BaCaIr2Ge6 (Amm2)

BaCaIr2Ge6 was built from BaIrGe3 (I4mm) by replacing 50% of the Ba by Sr in an ordered pattern, then replacing Sr by Ca.

Method
PBEsol: plane-wave DFT (our DFT code), gave the structure
MACE-MPA-0: machine-learned potential, relaxed for itself
r2SCAN: meta-GGA DFT (our DFT code), relaxed for itself

Computing times, on virtual CPUs of a shared AMD EPYC server
Method | k-points | One run
PBEsol (our DFT code) | 6×6×5 | 82 s on 1 CPU
r2SCAN (our DFT code) | 6×6×5 | 86 s on 1 CPU
r2SCAN+SOC (VASP) | 6×6×5 | not given
HSE06 (our DFT code) | 6×6×5 | 92 s on 8 CPUs
MACE-MPA-0 | n/a | under 1 s on 1 CPU
One run is the wall time to compute the 10-atom cell from scratch, at fixed geometry with those k-points, plus any analysis of its bands, orbitals and charges, which differs between methods.

The density of states is a broadened average over interpolated bands, and can be 20% or more from the value at the Fermi level itself.

Structure
The crystal is orthorhombic (Amm2). Its primitive cell in extended XYZ format, in Å:
10
Lattice="-2.2255 -2.2255 -5.0299 2.2255 2.2255 -5.0299 4.4655 -4.4655 0" pbc="T T T"
Ge 0 0 -4.152
Ge 2.233 -2.233 -9.139
Ge 2.271 -4.46 -2.556
Ge 2.195 -0.006 -2.556
Ge 4.46 -2.271 -2.556
Ge 0.006 -2.195 -2.556
Ca 0 0 -10.042
Ba 2.233 -2.233 -5.037
Ir 2.233 -2.233 -1.478
Ir 0 0 -6.559

Properties
Property | Method and value
Formation energy (eV/atom) | PBEsol gives −0.558, MACE-MPA-0 gives −0.490, r2SCAN gives −0.540
Volume per atom (Å³) | PBEsol gives 19.99, MACE-MPA-0 gives 20.95, r2SCAN gives 20.39
Bulk modulus (GPa) | PBEsol gives 96, MACE-MPA-0 gives 85, r2SCAN gives 94
Density of states at E_F (states/eV per atom) | PBEsol gives 0.37, r2SCAN gives 0.37
Shear modulus (GPa) | PBEsol gives 44, MACE-MPA-0 gives 34, r2SCAN gives 44
Debye temperature from elasticity (K) | PBEsol gives 283, MACE-MPA-0 gives 250, r2SCAN gives 283

It has no band gap in PBEsol, and the states at the Fermi level are mainly Ge p and Ir d. It has none in HSE06 either.

Stability
At 0 K, PBEsol finds no imaginary vibration at the zone centre.